Crystal record: In4Al3P6Sb (R3m)

This crystal was built from In4Al3As6Sb (R3m; itself made from InAs by substitution) by replacing As by P.

How was it computed?
r2SCAN: meta-GGA DFT (VASP), gave the structure
HSE06: hybrid DFT (VASP), at the r2SCAN geometry
PBEsol: plane-wave DFT (VASP), relaxed for itself

Computing times, on virtual CPUs of a shared AMD EPYC server
Method | k-points | One run
r2SCAN (VASP) | 7×7×7 | 4 min on 12 CPUs
PBEsol (VASP) | 7×7×7 | 3 min on 8 CPUs
HSE06 (VASP) | 4×4×4 | 55 min on 16 CPUs
One run is the wall time to compute the 14-atom cell from scratch, at fixed geometry with those k-points, plus any analysis of its bands, orbitals and charges, which differs between methods.

Spin-orbit coupling is left out of the properties listed below, though the crystal holds Sb. The formation energy's elemental references include orthorhombic P.

Where are the atoms?
The crystal is trigonal (R3m). Its primitive cell in fractional coordinates:
a, b, c = 4.113, 4.113, 23.636 Å; α, β, γ = 90°, 94.99°, 120°
Al 0.509 0.2545 0.7635
Al 0.2104 0.1052 0.3157
Al 0.3597 0.6798 0.0395
P 0.0071 0.0035 0.0106
P 0.5756 0.2878 0.8635
P 0.708 0.854 0.5621
P 0.2772 0.1386 0.4159
P 0.8578 0.4289 0.2868
P 0.4265 0.7132 0.1397
In 0.9344 0.9672 0.9015
In 0.0668 0.5334 0.6001
In 0.6358 0.8179 0.4538
In 0.7851 0.3926 0.1777
Sb 0.1465 0.5732 0.7197

What does the calculation predict?
Property | r2SCAN | HSE06 | PBEsol
Band gap (eV) | 0.84 | 1.17 | 0.37
Formation energy (eV/atom) | −0.435 | n/a | −0.274
Volume per atom (Å³) | 24.61 | n/a | 24.38
Harmonic-mean electron mass (m_e) | 0.131 | n/a | 0.095

In r2SCAN the gap is direct; the valence edge is mainly Sb p; the conduction edge is mainly P s and In s.

What is known of its stability?
At 0 K, the machine-learned potential PET-OMAD-S finds no imaginary vibration in a supercell of 56 atoms.